Relaxed structures: AuSnAs

Films of AuSnAs with (11-20) faces were cut to different thicknesses. Each has the bulk's composition, and bare surfaces. Indices refer to the conventional cell of the ordered crystal (P3m1). The in-plane lattice was held at the bulk's, and all atoms relaxed.

The (11-20) surface of AuSnAs (P3m1), 3.9 Å film, relaxed in r2SCAN:
6
Lattice="4.8892 0 0 0 6.7991 0 0 0 14.9524" pbc="T T F"
As 3.43 5.561 6.512
Sn 1.778 1.256 6.564
Au 4.851 3.381 6.692
Au 4.851 6.781 8.261
As 3.43 2.161 8.44
Sn 1.778 4.656 8.388

The (11-20) surface of AuSnAs (P3m1), 3.9 Å film, relaxed in PBEsol:
6
Lattice="4.8635 0 0 0 6.7638 0 0 0 14.9524" pbc="T T F"
As 3.436 5.53 6.491
Sn 1.765 1.255 6.589
Au 4.806 3.361 6.697
Au 4.806 6.743 8.256
Sn 1.765 4.637 8.364
As 3.436 2.148 8.461

The (11-20) surface of AuSnAs (P3m1), 5.9 Å film, relaxed in r2SCAN:
9
Lattice="4.8892 0 0 0 6.7991 0 0 0 16.9048" pbc="T T F"
As 3.956 5.831 6.057
Sn 1.022 1.061 6.275
Au 4.413 3.45 6.726
As 3.726 1.792 8.452
Sn 2.575 5.121 8.452
Au 0.204 6.401 8.452
Au 4.413 3.45 10.179
Sn 1.022 1.061 10.63
As 3.956 5.831 10.848

The (11-20) surface of AuSnAs (P3m1), 5.9 Å film, relaxed in PBEsol:
9
Lattice="4.8635 0 0 0 6.7638 0 0 0 16.9048" pbc="T T F"
As 3.931 5.856 6.077
Sn 1.136 1.087 6.459
Au 4.444 3.471 6.733
As 3.643 1.813 8.452
Sn 2.439 4.891 8.452
Au 0.051 6.286 8.452
Au 4.444 3.471 10.172
Sn 1.136 1.087 10.446
As 3.931 5.856 10.827

The (11-20) surface of AuSnAs (P3m1), 7.8 Å film, relaxed in r2SCAN:
12
Lattice="4.8892 0 0 0 6.7991 0 0 0 18.8572" pbc="T T F"
Sn 1.536 1.11 6.494
Au 0.002 3.446 6.566
As 3.587 5.715 6.611
As 3.313 2.173 8.272
Sn 1.858 4.573 8.382
Au 0.043 6.78 8.545
Au 0.043 3.38 10.313
Sn 1.858 1.173 10.476
As 3.313 5.572 10.586
As 3.587 2.316 12.247
Au 0.002 0.047 12.292
Sn 1.536 4.51 12.363

The (11-20) surface of AuSnAs (P3m1), 7.8 Å film, relaxed in PBEsol:
12
Lattice="4.8635 0 0 0 6.7638 0 0 0 18.8572" pbc="T T F"
Sn 1.362 1.035 6.556
As 3.697 5.788 6.625
Au 4.844 3.47 6.666
As 3.33 2.092 8.246
Sn 1.894 4.582 8.348
Au 0.021 6.706 8.732
Au 0.021 3.324 10.125
Sn 1.894 1.201 10.509
As 3.33 5.474 10.611
Au 4.844 0.089 12.191
As 3.697 2.406 12.233
Sn 1.362 4.417 12.301

The (11-20) surface of AuSnAs (P3m1), 9.8 Å film, relaxed in r2SCAN:
15
Lattice="4.8892 0 0 0 6.7991 0 0 0 20.8096" pbc="T T F"
As 3.492 5.621 6.488
Sn 1.691 1.176 6.562
Au 4.871 3.4 6.595
Sn 1.833 4.583 8.39
Au 4.887 6.735 8.358
As 3.407 2.208 8.451
Sn 1.565 1.124 10.405
Au 0.058 3.509 10.405
As 3.422 5.711 10.405
As 3.407 2.208 12.359
Sn 1.833 4.583 12.42
Au 4.887 6.735 12.452
Sn 1.691 1.176 14.248
Au 4.871 3.4 14.214
As 3.492 5.621 14.322

The (11-20) surface of AuSnAs (P3m1), 9.8 Å film, relaxed in PBEsol:
15
Lattice="4.8635 0 0 0 6.7638 0 0 0 20.8096" pbc="T T F"
As 3.461 5.551 6.516
Sn 1.711 1.198 6.615
Au 4.826 3.371 6.638
Au 4.833 6.707 8.345
Sn 1.772 4.567 8.421
As 3.472 2.197 8.517
Sn 1.501 1.093 10.405
Au 0.023 3.489 10.405
As 3.494 5.727 10.405
As 3.472 2.197 12.293
Sn 1.772 4.567 12.389
Au 4.833 6.707 12.465
Sn 1.711 1.198 14.194
Au 4.826 3.371 14.172
As 3.461 5.551 14.294
